Relaxed structures: Ta2O5

In Ta2O5, every Ta atom was replaced by V or Nb. Each began in the structure of Ta2O5, and the atoms and the lattice relaxed within its symmetry.

Ta2O5 (I4/mmm), unstable to distortion according to a learned potential, relaxed in RPBE (SIESTA):
{"group": "I4/mmm", "cell": {"a": 5.317, "c": 9.586}, "sites": [["O", "2a", 0, 0, 0], ["O", "8f", 0.25, 0.25, 0.25], ["Ta", "4e", 0, 0, 0.1984]]}

V2O5 (I4/mmm), unstable to distortion according to a learned potential, relaxed in RPBE (SIESTA):
{"group": "I4/mmm", "cell": {"a": 5.017, "c": 8.806}, "sites": [["O", "2a", 0, 0, 0], ["O", "8f", 0.25, 0.25, 0.25], ["V", "4e", 0, 0, 0.2007]]}

Nb2O5 (I4/mmm), unstable to distortion according to a learned potential, relaxed in PBEsol (GPAW):
{"group": "I4/mmm", "cell": {"a": 5.21, "c": 9.581}, "sites": [["Nb", "4e", 0, 0, 0.1958], ["O", "2a", 0, 0, 0], ["O", "8f", 0.25, 0.25, 0.25]]}

Nb2O5 (I4/mmm), unstable to distortion according to a learned potential, relaxed in RPBE (SIESTA):
{"group": "I4/mmm", "cell": {"a": 5.314, "c": 9.65}, "sites": [["Nb", "4e", 0, 0, 0.1977], ["O", "2a", 0, 0, 0], ["O", "8f", 0.25, 0.25, 0.25]]}

V2O5 (I4/mmm), held on the lattice of Ta2O5, relaxed in RPBE (SIESTA):
{"group": "I4/mmm", "cell": {"a": 5.317, "c": 9.586}, "sites": [["O", "2a", 0, 0, 0], ["O", "8f", 0.25, 0.25, 0.25], ["V", "4e", 0, 0, 0.1973]]}
